Relaxed structures: CaZnSn

In CaZnSn, every Sn atom was replaced by Al or Ge. Each began in the structure of CaZnSn, and the atoms and the lattice relaxed within its symmetry.

CaZnSn (F-43m), relaxed in WC (Quantum ESPRESSO):
{"group": "F-43m", "cell": {"a": 6.592}, "sites": [["Ca", "4a", 0, 0, 0], ["Sn", "4b", 0, 0, 0.5], ["Zn", "4c", 0.25, 0.25, 0.25]]}

CaZnSn (F-43m), relaxed in MS1 (VASP):
{"group": "F-43m", "cell": {"a": 6.696}, "sites": [["Ca", "4a", 0, 0, 0], ["Sn", "4b", 0, 0, 0.5], ["Zn", "4c", 0.25, 0.25, 0.25]]}

CaZnSn (F-43m), relaxed in HSE06 (our DFT code):
{"group": "F-43m", "cell": {"a": 6.699}, "sites": [["Ca", "4a", 0, 0, 0], ["Sn", "4b", 0, 0, 0.5], ["Zn", "4c", 0.25, 0.25, 0.25]]}

CaZnSn (F-43m), relaxed in HSE12 (our DFT code):
{"group": "F-43m", "cell": {"a": 6.693}, "sites": [["Ca", "4a", 0, 0, 0], ["Sn", "4b", 0, 0, 0.5], ["Zn", "4c", 0.25, 0.25, 0.25]]}

CaZnAl (F-43m), unstable to distortion according to a learned potential, relaxed in WC (Quantum ESPRESSO):
{"group": "F-43m", "cell": {"a": 6.516}, "sites": [["Al", "4b", 0, 0, 0.5], ["Ca", "4a", 0, 0, 0], ["Zn", "4c", 0.25, 0.25, 0.25]]}

CaZnAl (F-43m), unstable to distortion according to a learned potential, relaxed in r2SCAN (our DFT code):
{"group": "F-43m", "cell": {"a": 6.582}, "sites": [["Al", "4b", 0, 0, 0.5], ["Ca", "4a", 0, 0, 0], ["Zn", "4c", 0.25, 0.25, 0.25]]}

CaZnAl (F-43m), unstable to distortion according to a learned potential, relaxed in MS1 (VASP):
{"group": "F-43m", "cell": {"a": 6.629}, "sites": [["Al", "4b", 0, 0, 0.5], ["Ca", "4a", 0, 0, 0], ["Zn", "4c", 0.25, 0.25, 0.25]]}

CaZnAl (F-43m), unstable to distortion according to a learned potential, relaxed in HSE06 (our DFT code):
{"group": "F-43m", "cell": {"a": 6.642}, "sites": [["Al", "4b", 0, 0, 0.5], ["Ca", "4a", 0, 0, 0], ["Zn", "4c", 0.25, 0.25, 0.25]]}

CaZnAl (F-43m), unstable to distortion according to a learned potential, relaxed in HSE12 (our DFT code):
{"group": "F-43m", "cell": {"a": 6.643}, "sites": [["Al", "4b", 0, 0, 0.5], ["Ca", "4a", 0, 0, 0], ["Zn", "4c", 0.25, 0.25, 0.25]]}

CaZnGe (F-43m), relaxed in WC (Quantum ESPRESSO):
{"group": "F-43m", "cell": {"a": 6.327}, "sites": [["Ca", "4a", 0, 0, 0], ["Ge", "4b", 0, 0, 0.5], ["Zn", "4c", 0.25, 0.25, 0.25]]}

CaZnGe (F-43m), relaxed in r2SCAN (our DFT code):
{"group": "F-43m", "cell": {"a": 6.377}, "sites": [["Ca", "4a", 0, 0, 0], ["Ge", "4b", 0, 0, 0.5], ["Zn", "4c", 0.25, 0.25, 0.25]]}

CaZnGe (F-43m), relaxed in MS1 (VASP):
{"group": "F-43m", "cell": {"a": 6.433}, "sites": [["Ca", "4a", 0, 0, 0], ["Ge", "4b", 0, 0, 0.5], ["Zn", "4c", 0.25, 0.25, 0.25]]}

CaZnGe (F-43m), relaxed in HSE06 (our DFT code):
{"group": "F-43m", "cell": {"a": 6.419}, "sites": [["Ca", "4a", 0, 0, 0], ["Ge", "4b", 0, 0, 0.5], ["Zn", "4c", 0.25, 0.25, 0.25]]}

CaZnGe (F-43m), relaxed in HSE12 (our DFT code):
{"group": "F-43m", "cell": {"a": 6.41}, "sites": [["Ca", "4a", 0, 0, 0], ["Ge", "4b", 0, 0, 0.5], ["Zn", "4c", 0.25, 0.25, 0.25]]}

CaZnGe (F-43m), held on the lattice of CaZnSn, relaxed in PBEsol (our DFT code):
{"group": "F-43m", "cell": {"a": 6.598}, "sites": [["Ca", "4a", 0, 0, 0], ["Ge", "4b", 0, 0, 0.5], ["Zn", "4c", 0.25, 0.25, 0.25]]}

CaZnGe (F-43m), held on the lattice of CaZnSn, relaxed in WC (Quantum ESPRESSO):
{"group": "F-43m", "cell": {"a": 6.591}, "sites": [["Ca", "4a", 0, 0, 0], ["Ge", "4b", 0, 0, 0.5], ["Zn", "4c", 0.25, 0.25, 0.25]]}

CaZnGe (F-43m), held on the lattice of CaZnSn, relaxed in r2SCAN (our DFT code):
{"group": "F-43m", "cell": {"a": 6.662}, "sites": [["Ca", "4a", 0, 0, 0], ["Ge", "4b", 0, 0, 0.5], ["Zn", "4c", 0.25, 0.25, 0.25]]}

CaZnGe (F-43m), held on the lattice of CaZnSn, relaxed in MS1 (VASP):
{"group": "F-43m", "cell": {"a": 6.695}, "sites": [["Ca", "4a", 0, 0, 0], ["Ge", "4b", 0, 0, 0.5], ["Zn", "4c", 0.25, 0.25, 0.25]]}

CaZnGe (F-43m), held on the lattice of CaZnSn, relaxed in HSE06 (our DFT code):
{"group": "F-43m", "cell": {"a": 6.699}, "sites": [["Ca", "4a", 0, 0, 0], ["Ge", "4b", 0, 0, 0.5], ["Zn", "4c", 0.25, 0.25, 0.25]]}

CaZnGe (F-43m), held on the lattice of CaZnSn, relaxed in HSE12 (our DFT code):
{"group": "F-43m", "cell": {"a": 6.693}, "sites": [["Ca", "4a", 0, 0, 0], ["Ge", "4b", 0, 0, 0.5], ["Zn", "4c", 0.25, 0.25, 0.25]]}
